Computed properties of BeMgSe2 (P-4m2)

This crystal was modelled from BeZnSe2 (P-4m2) by replacing Zn by Mg.

How was it computed?
Our DFT code relaxed the cell in r2SCAN, with our DFT code's soft PAW datasets, plane waves to 500 eV, Gaussian smearing of 0.02 eV. That geometry also served for the hybrid HSE06 (VASP). A copy was also relaxed with PBEsol (our DFT code).

Computing times, on virtual CPUs of a shared AMD EPYC server
Method | k-points | One run
r2SCAN (our DFT code) | 7×7×5 | 23 s on 1 CPU
PBEsol (our DFT code) | 7×7×5 | 12 s on 1 CPU
r2SCAN+D4 (our DFT code) | 7×7×5 | 13 s on 1 CPU
TASK (GPAW) | 7×7×5 | not given
HSE06 (VASP) | 4×4×3 | not given
r2SCAN50 (VASP) | 4×4×3 | not given
RPA@r2SCAN (VASP) | n/a | not given
HSE06+BSE (VASP) | 11×11×8 | not given
One run is the wall time to compute the 4-atom cell from scratch, at fixed geometry with those k-points, plus any analysis of its bands, orbitals and charges, which differs between methods. The time of a method with +BSE in its name includes its semilocal bands and screening, but not the run whose gap it borrows. The RPA's time for a cell covers about twenty starts of its program, on the primitive cell and several k-meshes, which count as one run.

What does the calculation predict?
Property | r2SCAN | HSE06 | PBEsol
Band gap (eV) | 3.31 | 3.73 | 2.68
Formation energy (eV/atom) | −1.126 | n/a | −0.936
Volume per atom (Å³) | 21.48 | n/a | 21.18
Mean static permittivity | 7.8 | n/a | 8.2
Bulk modulus (GPa) | n/a | n/a | 61
Harmonic-mean electron mass (m_e) | 0.461 | n/a | n/a

In r2SCAN the gap is direct; the valence edge is mainly Se p; the conduction edge is mainly Be p. r2SCAN50 typically makes a semiconductor's gap 2.2 eV too wide. The hybrid r2SCAN50 in the program VASP disagrees on the band gap, giving 6.16 eV. Local-orbital LDA in the program GPAW disagrees on the harmonic-mean electron mass, giving 0.186 m_e. Excitons were added by the Bethe-Salpeter equation (HSE06+BSE, in VASP), on r2SCAN bands moved rigidly to the gap of HSE06. The equation's k-mesh and limited bands can put its refractive index 5% off, or 10% near the absorption edge. HSE06's gap is often 1 to 3 eV too narrow in a wide-gap crystal, and about 1 eV in a thin film, which puts the excitons too low by as much, and an index up to 15% too high. In HSE06+BSE, the mean refractive index at 589 nm is 2.49. The cohesive energies that follow leave out zero-point motion and spin-orbit coupling. Auxiliary-field quantum Monte Carlo (AFQMC, in our DFT code with VASP) gives a cohesive energy of 3.75 ± 0.05 eV/atom at the r2SCAN geometry, while PBEsol gives 3.87, r2SCAN gives 3.78, Hartree-Fock gives 2.64 and the RPA on Hartree-Fock's orbitals gives 3.56.

What is known of its stability?
At 0 K, r2SCAN finds no imaginary vibration at the zone centre. The RPA's numerical error is about 5 meV per atom in a crystal with a clear gap and 15 in one without, or at times three times that, so it doesn't resolve smaller differences. In RPA@r2SCAN (VASP), at the r2SCAN geometry, this crystal's formation energy from the elements is −1.194 eV/atom.

Where are the atoms?
data_BeMgSe2
_symmetry_space_group_name_H-M 'P-4m2'
_symmetry_Int_Tables_number 115
_cell_length_a 3.871
_cell_length_b 3.871
_cell_length_c 5.732
_cell_angle_alpha 90
_cell_angle_beta 90
_cell_angle_gamma 90
loop_
_atom_site_label
_atom_site_fract_x
_atom_site_fract_y
_atom_site_fract_z
Be1 0.5 0.5 0.5
Mg1 0 0 0
Se1 0 0.5 0.2864

Mg has 4 Se at 2.54 Å; Be has 4 Se at 2.29 Å.